Relaxed structures: La2Pd4GeAs3

In La2Pd4GeAs3, one As atom in 9 (5-fold site) was replaced by Si or P. All runs used one cell of 30 atoms, in which the atoms and the lattice relaxed.

La2Pd4GeAs3 (C222), relaxed in r2SCAN:
{"group": "C222", "cell": {"a": 6.21, "b": 6.219, "c": 10.145}, "sites": [["As", "2d", 0, 0, 0.5], ["As", "4k", 0.25, 0.25, 0.8662], ["Ge", "2c", 0, 0.5, 0.5], ["La", "4k", 0.25, 0.25, 0.248], ["Pd", "2a", 0, 0, 0], ["Pd", "2b", 0, 0.5, 0], ["Pd", "4k", 0.25, 0.25, 0.6222]]}

La2Pd4GeAs3 (C222), relaxed in PBEsol:
{"group": "C222", "cell": {"a": 6.138, "b": 6.148, "c": 10.076}, "sites": [["As", "2d", 0, 0, 0.5], ["As", "4k", 0.25, 0.25, 0.8668], ["Ge", "2c", 0, 0.5, 0.5], ["La", "4k", 0.25, 0.25, 0.2487], ["Pd", "2a", 0, 0, 0], ["Pd", "2b", 0, 0.5, 0], ["Pd", "4k", 0.25, 0.25, 0.6239]]}

La2Pd4GeAs3 (C222), relaxed in HSE12s:
{"group": "C222", "cell": {"a": 6.177, "b": 6.188, "c": 10.139}, "sites": [["As", "2d", 0, 0, 0.5], ["As", "4k", 0.25, 0.25, 0.867], ["Ge", "2c", 0, 0.5, 0.5], ["La", "4k", 0.25, 0.25, 0.2466], ["Pd", "2a", 0, 0, 0], ["Pd", "2b", 0, 0.5, 0], ["Pd", "4k", 0.25, 0.25, 0.6232]]}

Si substituting for As (5-fold site) in La2Pd4GeAs3 (C222), 1 in 9, relaxed in r2SCAN:
30
Lattice="4.4086 -4.3949 0 4.3903 8.7716 0 0 0 10.1062" pbc="T T T"
Pd 4.402 -0.006 0.01
Pd 2.198 2.191 0.006
As 2.196 -0.01 1.339
As 2.201 4.393 1.339
As 6.598 4.38 1.329
La 4.41 -2.191 2.507
La 4.395 2.179 2.507
La 4.393 6.577 2.501
Pd 2.184 -0.021 3.817
Pd 2.212 4.404 3.817
Pd 6.598 4.38 3.827
As 4.402 -0.006 5.018
Ge 2.198 2.191 5.027
Ge 6.626 2.188 5.09
As 4.399 4.413 5.071
Ge 6.57 6.572 5.09
As 4.387 8.741 5.071
Pd 4.42 -2.193 6.259
Pd 4.385 2.181 6.259
Pd 4.393 6.577 6.439
La 2.229 0.019 7.605
La 6.576 -0.032 7.605
La 6.598 4.38 7.593
As 4.374 -2.237 8.749
As 4.431 2.225 8.749
Si 4.393 6.577 8.814
Pd 6.715 2.178 10.064
Pd 4.388 4.493 10.067
Pd 6.48 6.582 10.064
Pd 4.399 8.661 10.067

Si substituting for As (5-fold site) in La2Pd4GeAs3 (C222), 1 in 9, relaxed in PBEsol:
30
Lattice="4.3499 -4.3418 0 4.3383 8.6721 0 0 0 10.0491" pbc="T T T"
Pd 4.346 -0.004 0.005
Pd 2.171 2.167 0.002
As 2.169 -0.007 1.326
As 2.174 4.341 1.326
As 6.515 4.332 1.322
La 4.351 -2.166 2.499
La 4.341 2.158 2.499
La 4.34 6.503 2.492
Pd 2.159 -0.016 3.777
Pd 6.515 4.332 3.787
Pd 2.183 4.35 3.777
As 4.346 -0.004 4.997
Ge 2.171 2.167 5.002
As 4.344 4.358 5.041
As 4.336 8.648 5.041
Ge 6.54 2.165 5.054
Ge 6.49 6.499 5.054
Pd 4.358 -2.166 6.249
Pd 4.334 2.158 6.249
Pd 4.34 6.503 6.395
La 6.515 4.332 7.542
La 2.195 0.016 7.554
La 6.498 -0.024 7.554
As 4.321 -2.204 8.708
As 4.371 2.197 8.708
Si 4.34 6.503 8.761
Pd 6.603 2.16 10.014
Pd 4.338 4.42 10.017
Pd 6.427 6.505 10.014
Pd 4.342 8.586 10.017

Si substituting for As (5-fold site) in La2Pd4GeAs3 (C222), 1 in 9, relaxed in HSE06:
30
Lattice="4.3888 -4.3688 0 4.3716 8.7204 0 0 0 10.1132" pbc="T T T"
Pd 4.383 -0.006 0.006
Pd 2.189 2.179 0
As 2.185 -0.01 1.332
As 2.192 4.368 1.332
As 6.569 4.354 1.322
La 4.392 -2.171 2.504
La 4.374 2.159 2.504
La 4.374 6.539 2.491
Pd 2.166 -0.022 3.808
Pd 2.211 4.379 3.808
Pd 6.569 4.354 3.818
As 4.383 -0.006 5.006
Ge 2.189 2.179 5.03
Ge 6.605 2.175 5.098
As 4.383 4.396 5.079
Ge 6.532 6.534 5.098
As 4.366 8.681 5.079
Pd 4.399 -2.176 6.263
Pd 4.367 2.165 6.263
Pd 4.374 6.539 6.48
La 2.225 0.024 7.613
La 6.541 -0.035 7.613
La 6.569 4.354 7.601
As 4.355 -2.226 8.749
As 4.411 2.215 8.749
Si 4.374 6.539 8.853
Pd 6.672 2.167 10.076
Pd 4.37 4.451 10.08
Pd 6.466 6.542 10.076
Pd 4.379 8.627 10.08

P substituting for As (5-fold site) in La2Pd4GeAs3 (C222), 1 in 9, relaxed in r2SCAN:
30
Lattice="4.3952 -4.3925 0 4.3737 8.7634 0 0 0 10.112" pbc="T T T"
Pd 4.388 -0.007 0.014
Pd 2.19 2.189 0.012
As 2.192 -0.005 1.347
As 2.189 4.383 1.347
As 6.575 4.375 1.334
La 4.389 -2.203 2.497
La 4.388 2.188 2.497
La 4.377 6.571 2.51
Pd 2.187 -0.014 3.821
Pd 2.194 4.392 3.821
Pd 6.575 4.375 3.819
As 4.388 -0.007 5.048
Ge 2.19 2.189 5.048
Ge 6.594 2.186 5.078
As 4.383 4.395 5.07
Ge 6.555 6.563 5.078
As 4.371 8.747 5.07
Pd 4.397 -2.199 6.289
Pd 4.379 2.184 6.289
Pd 4.377 6.571 6.407
La 2.196 -0.003 7.617
La 6.58 -0.011 7.617
La 6.575 4.375 7.617
As 4.37 -2.222 8.772
As 4.406 2.208 8.772
P 4.377 6.571 8.762
Pd 6.695 2.174 10.061
Pd 4.374 4.498 10.059
Pd 6.455 6.575 10.061
Pd 4.381 8.643 10.059

P substituting for As (5-fold site) in La2Pd4GeAs3 (C222), 1 in 9, relaxed in PBEsol:
30
Lattice="4.342 -4.3405 0 4.3227 8.6616 0 0 0 10.0472" pbc="T T T"
Pd 4.336 -0.006 0.011
Pd 2.165 2.164 0.008
As 2.164 -0.005 1.331
As 2.165 4.333 1.331
As 6.497 4.324 1.321
La 4.335 -2.177 2.488
La 4.336 2.164 2.488
La 4.326 6.495 2.498
Pd 2.161 -0.012 3.779
Pd 2.168 4.339 3.779
Pd 6.497 4.324 3.777
As 4.336 -0.006 5.017
Ge 2.165 2.164 5.018
Ge 6.516 2.161 5.043
As 4.332 4.343 5.039
Ge 6.478 6.488 5.043
As 4.32 8.647 5.039
Pd 4.342 -2.172 6.269
Pd 4.329 2.159 6.269
Pd 4.326 6.495 6.376
La 2.167 -0.005 7.56
La 2.162 4.332 7.56
La 6.497 4.324 7.56
As 4.318 -2.194 8.724
As 4.353 2.181 8.724
P 4.326 6.495 8.712
Pd 6.601 2.153 9.999
Pd 4.326 4.432 9.997
Pd 6.392 6.496 9.999
Pd 4.326 8.557 9.997

P substituting for As (5-fold site) in La2Pd4GeAs3 (C222), 1 in 9, relaxed in HSE06:
30
Lattice="4.3693 -4.3667 0 4.346 8.71 0 0 0 10.1306" pbc="T T T"
Pd 4.362 -0.008 0.011
Pd 2.177 2.176 0.009
As 2.178 -0.005 1.343
As 6.535 4.347 1.333
As 2.176 4.356 1.343
La 4.364 -2.188 2.496
La 4.359 2.173 2.496
La 4.35 6.531 2.501
Pd 2.174 -0.017 3.814
Pd 6.535 4.347 3.812
Pd 2.179 4.368 3.814
As 4.362 -0.008 5.058
Ge 2.177 2.176 5.052
Ge 6.556 2.173 5.089
As 4.356 4.371 5.079
Ge 6.513 6.521 5.089
As 4.344 8.69 5.079
Pd 4.373 -2.187 6.311
Pd 4.35 2.172 6.311
Pd 4.35 6.531 6.438
La 2.182 -0.005 7.637
La 6.541 -0.011 7.637
La 6.535 4.347 7.639
As 4.347 -2.207 8.789
As 4.376 2.192 8.789
P 4.35 6.531 8.791
Pd 6.643 2.164 10.084
Pd 4.35 4.46 10.082
Pd 6.426 6.531 10.084
Pd 4.35 8.601 10.082

P substituting for As (5-fold site) in La2Pd4GeAs3 (C222), 1 in 9, relaxed in HSE12s:
30
Lattice="4.3686 -4.3658 0 4.3499 8.7129 0 0 0 10.116" pbc="T T T"
Pd 4.362 -0.006 0.009
Pd 2.178 2.177 0.008
As 2.178 -0.005 1.338
As 2.178 4.358 1.338
As 6.537 4.35 1.327
La 4.363 -2.187 2.485
La 4.361 2.175 2.485
La 4.353 6.533 2.491
Pd 2.174 -0.016 3.81
Pd 2.182 4.37 3.81
Pd 6.537 4.35 3.809
As 4.362 -0.006 5.048
Ge 2.178 2.177 5.044
Ge 6.56 2.176 5.082
As 4.358 4.375 5.072
Ge 6.515 6.524 5.082
As 4.348 8.691 5.072
Pd 4.373 -2.186 6.298
Pd 4.352 2.174 6.298
Pd 4.353 6.533 6.434
La 2.182 -0.004 7.632
La 6.542 -0.009 7.632
La 6.537 4.35 7.633
As 4.348 -2.205 8.778
As 4.377 2.193 8.778
P 4.353 6.533 8.788
Pd 6.642 2.165 10.07
Pd 4.351 4.458 10.069
Pd 6.432 6.535 10.07
Pd 4.355 8.608 10.069
